Relaxed structures: Hf3Zn3N

In Hf3Zn3N, one Zn atom in 12 (12-fold site) was replaced by Al, Co or Ga. All runs used one cell of 28 atoms, in which the atoms and the lattice relaxed.

Al substituting for Zn (12-fold site) in Hf3Zn3N (Fd-3m), 1 in 12, relaxed in r2SCAN:
{"group": "R3m", "cell": {"a": 8.452, "c": 20.727}, "sites": [["Al", "3a", 0, 0, 0.1695], ["Hf", "9b", 0.0858, 0.5429, 0.4782], ["Hf", "9b", 0.087, 0.5435, 0.7292], ["Hf", "9b", 0.2089, 0.4179, 0.3545], ["Hf", "9b", 0.2094, 0.4188, 0.6046], ["N", "3a", 0, 0, 0.8752], ["N", "9b", 0.0013, 0.5007, 0.3742], ["Zn", "3a", 0, 0, 0.3754], ["Zn", "3a", 0, 0, 0.5813], ["Zn", "9b", 0.109, 0.2179, 0.4726], ["Zn", "9b", 0.1674, 0.3349, 0.2085], ["Zn", "9b", 0.2185, 0.1092, 0.2778]]}

Al substituting for Zn (12-fold site) in Hf3Zn3N (Fd-3m), 1 in 12, relaxed in PBEsol:
{"group": "R3m", "cell": {"a": 8.402, "c": 20.601}, "sites": [["Al", "3a", 0, 0, 0.1695], ["Hf", "9b", 0.0861, 0.5431, 0.4782], ["Hf", "9b", 0.0866, 0.5433, 0.729], ["Hf", "9b", 0.2088, 0.4177, 0.3544], ["Hf", "9b", 0.2092, 0.4185, 0.6045], ["N", "3a", 0, 0, 0.8752], ["N", "9b", 0.001, 0.5005, 0.3743], ["Zn", "3a", 0, 0, 0.3754], ["Zn", "3a", 0, 0, 0.5814], ["Zn", "9b", 0.109, 0.218, 0.4726], ["Zn", "9b", 0.1675, 0.3349, 0.2085], ["Zn", "9b", 0.2186, 0.1093, 0.2779]]}

Al substituting for Zn (12-fold site) in Hf3Zn3N (Fd-3m), 1 in 12, relaxed in HSE06:
{"group": "R3m", "cell": {"a": 8.504, "c": 20.855}, "sites": [["Al", "3a", 0, 0, 0.1682], ["Hf", "9b", 0.0873, 0.5436, 0.4778], ["Hf", "9b", 0.089, 0.5445, 0.7288], ["Hf", "9b", 0.2099, 0.4198, 0.355], ["Hf", "9b", 0.2104, 0.4207, 0.6052], ["N", "3a", 0, 0, 0.8753], ["N", "9b", 0.0013, 0.5006, 0.3742], ["Zn", "3a", 0, 0, 0.3754], ["Zn", "3a", 0, 0, 0.5818], ["Zn", "9b", 0.1098, 0.2195, 0.4724], ["Zn", "9b", 0.1671, 0.3343, 0.2084], ["Zn", "9b", 0.2199, 0.1099, 0.278]]}

Al substituting for Zn (12-fold site) in Hf3Zn3N (Fd-3m), 1 in 12, relaxed in HISS:
{"group": "R3m", "cell": {"a": 8.479, "c": 20.801}, "sites": [["Al", "3a", 0, 0, 0.1681], ["Hf", "9b", 0.0868, 0.5434, 0.4778], ["Hf", "9b", 0.0889, 0.5444, 0.729], ["Hf", "9b", 0.2097, 0.4194, 0.355], ["Hf", "9b", 0.2102, 0.4205, 0.6052], ["N", "3a", 0, 0, 0.8753], ["N", "9b", 0.0016, 0.5008, 0.3741], ["Zn", "3a", 0, 0, 0.3754], ["Zn", "3a", 0, 0, 0.5816], ["Zn", "9b", 0.1095, 0.219, 0.4725], ["Zn", "9b", 0.1671, 0.3342, 0.2084], ["Zn", "9b", 0.2194, 0.1097, 0.2779]]}

Co substituting for Zn (12-fold site) in Hf3Zn3N (Fd-3m), 1 in 12, relaxed in r2SCAN:
{"group": "R3m", "cell": {"a": 8.432, "c": 20.584}, "sites": [["Co", "3a", 0, 0, 0.8421], ["Hf", "9b", 0.0832, 0.5416, 0.9774], ["Hf", "9b", 0.0842, 0.5421, 0.7291], ["Hf", "9b", 0.2053, 0.4107, 0.8533], ["Hf", "9b", 0.211, 0.422, 0.6022], ["N", "3a", 0, 0, 0.1252], ["N", "9b", 0.1672, 0.3345, 0.9592], ["Zn", "3a", 0, 0, 0.4184], ["Zn", "3a", 0, 0, 0.6249], ["Zn", "9b", 0.1071, 0.2141, 0.7236], ["Zn", "9b", 0.1686, 0.3372, 0.4581], ["Zn", "9b", 0.2177, 0.1089, 0.5268]]}

Co substituting for Zn (12-fold site) in Hf3Zn3N (Fd-3m), 1 in 12, relaxed in PBEsol:
{"group": "R3m", "cell": {"a": 8.383, "c": 20.443}, "sites": [["Co", "3a", 0, 0, 0.841], ["Hf", "9b", 0.0836, 0.5418, 0.9777], ["Hf", "9b", 0.0842, 0.5421, 0.7292], ["Hf", "9b", 0.2055, 0.4109, 0.8532], ["Hf", "9b", 0.2108, 0.4217, 0.6022], ["N", "3a", 0, 0, 0.1254], ["N", "9b", 0.167, 0.334, 0.9589], ["Zn", "3a", 0, 0, 0.4183], ["Zn", "3a", 0, 0, 0.6249], ["Zn", "9b", 0.1072, 0.2144, 0.7237], ["Zn", "9b", 0.1686, 0.3371, 0.4584], ["Zn", "9b", 0.2177, 0.1089, 0.5268]]}

Co substituting for Zn (12-fold site) in Hf3Zn3N (Fd-3m), 1 in 12, relaxed in HSE06:
{"group": "R3m", "cell": {"a": 8.485, "c": 20.709}, "sites": [["Co", "3a", 0, 0, 0.8447], ["Hf", "9b", 0.0843, 0.5422, 0.9765], ["Hf", "9b", 0.0861, 0.5431, 0.7287], ["Hf", "9b", 0.2059, 0.4118, 0.8539], ["Hf", "9b", 0.2123, 0.4246, 0.6025], ["N", "3a", 0, 0, 0.1252], ["N", "9b", 0.1675, 0.3349, 0.9595], ["Zn", "3a", 0, 0, 0.4182], ["Zn", "3a", 0, 0, 0.6246], ["Zn", "9b", 0.1078, 0.2157, 0.723], ["Zn", "9b", 0.1695, 0.339, 0.4582], ["Zn", "9b", 0.2192, 0.1096, 0.5268]]}

Co substituting for Zn (12-fold site) in Hf3Zn3N (Fd-3m), 1 in 12, relaxed in HISS:
{"group": "R3m", "cell": {"a": 8.458, "c": 20.66}, "sites": [["Co", "3a", 0, 0, 0.8451], ["Hf", "9b", 0.0836, 0.5418, 0.9764], ["Hf", "9b", 0.0854, 0.5427, 0.7288], ["Hf", "9b", 0.2055, 0.411, 0.8538], ["Hf", "9b", 0.2123, 0.4246, 0.6024], ["N", "3a", 0, 0, 0.1251], ["N", "9b", 0.1676, 0.3351, 0.9597], ["Zn", "3a", 0, 0, 0.4185], ["Zn", "3a", 0, 0, 0.6246], ["Zn", "9b", 0.1075, 0.2149, 0.7231], ["Zn", "9b", 0.1694, 0.3388, 0.458], ["Zn", "9b", 0.2187, 0.1093, 0.5268]]}

Ga substituting for Zn (12-fold site) in Hf3Zn3N (Fd-3m), 1 in 12, relaxed in r2SCAN:
{"group": "R3m", "cell": {"a": 8.449, "c": 20.711}, "sites": [["Ga", "3a", 0, 0, 0.1668], ["Hf", "9b", 0.0854, 0.5427, 0.7287], ["Hf", "9b", 0.0858, 0.5429, 0.4786], ["Hf", "9b", 0.2092, 0.4184, 0.3547], ["Hf", "9b", 0.2095, 0.4189, 0.6047], ["N", "3a", 0, 0, 0.875], ["N", "9b", 0.0004, 0.5002, 0.3747], ["Zn", "3a", 0, 0, 0.3752], ["Zn", "3a", 0, 0, 0.5815], ["Zn", "9b", 0.109, 0.218, 0.4727], ["Zn", "9b", 0.1673, 0.3345, 0.2086], ["Zn", "9b", 0.2185, 0.1093, 0.2778]]}

Ga substituting for Zn (12-fold site) in Hf3Zn3N (Fd-3m), 1 in 12, relaxed in PBEsol:
{"group": "R3m", "cell": {"a": 8.399, "c": 20.581}, "sites": [["Ga", "3a", 0, 0, 0.1669], ["Hf", "9b", 0.085, 0.5425, 0.7287], ["Hf", "9b", 0.0858, 0.5429, 0.4786], ["Hf", "9b", 0.2091, 0.4181, 0.3546], ["Hf", "9b", 0.2094, 0.4187, 0.6046], ["N", "3a", 0, 0, 0.875], ["N", "9b", 0.0003, 0.5001, 0.3747], ["Zn", "3a", 0, 0, 0.3752], ["Zn", "3a", 0, 0, 0.5815], ["Zn", "9b", 0.109, 0.218, 0.4727], ["Zn", "9b", 0.1672, 0.3345, 0.2086], ["Zn", "9b", 0.2185, 0.1093, 0.2778]]}

Ga substituting for Zn (12-fold site) in Hf3Zn3N (Fd-3m), 1 in 12, relaxed in HSE06:
{"group": "R3m", "cell": {"a": 8.502, "c": 20.846}, "sites": [["Ga", "3a", 0, 0, 0.1658], ["Hf", "9b", 0.0874, 0.5437, 0.4782], ["Hf", "9b", 0.0876, 0.5438, 0.7282], ["Hf", "9b", 0.2102, 0.4204, 0.3552], ["Hf", "9b", 0.2105, 0.421, 0.6052], ["N", "3a", 0, 0, 0.875], ["N", "9b", 0.0003, 0.5001, 0.3747], ["Zn", "3a", 0, 0, 0.3752], ["Zn", "3a", 0, 0, 0.582], ["Zn", "9b", 0.1098, 0.2196, 0.4725], ["Zn", "9b", 0.167, 0.334, 0.2085], ["Zn", "9b", 0.2201, 0.1101, 0.278]]}

Ga substituting for Zn (12-fold site) in Hf3Zn3N (Fd-3m), 1 in 12, relaxed in HISS:
{"group": "R3m", "cell": {"a": 8.477, "c": 20.787}, "sites": [["Ga", "3a", 0, 0, 0.1658], ["Hf", "9b", 0.0869, 0.5435, 0.4783], ["Hf", "9b", 0.0873, 0.5437, 0.7284], ["Hf", "9b", 0.21, 0.42, 0.3552], ["Hf", "9b", 0.2103, 0.4207, 0.6052], ["N", "3a", 0, 0, 0.8751], ["N", "9b", 0.0004, 0.5002, 0.3747], ["Zn", "3a", 0, 0, 0.3752], ["Zn", "3a", 0, 0, 0.5818], ["Zn", "9b", 0.1096, 0.2191, 0.4726], ["Zn", "9b", 0.1669, 0.3337, 0.2084], ["Zn", "9b", 0.2197, 0.1098, 0.278]]}
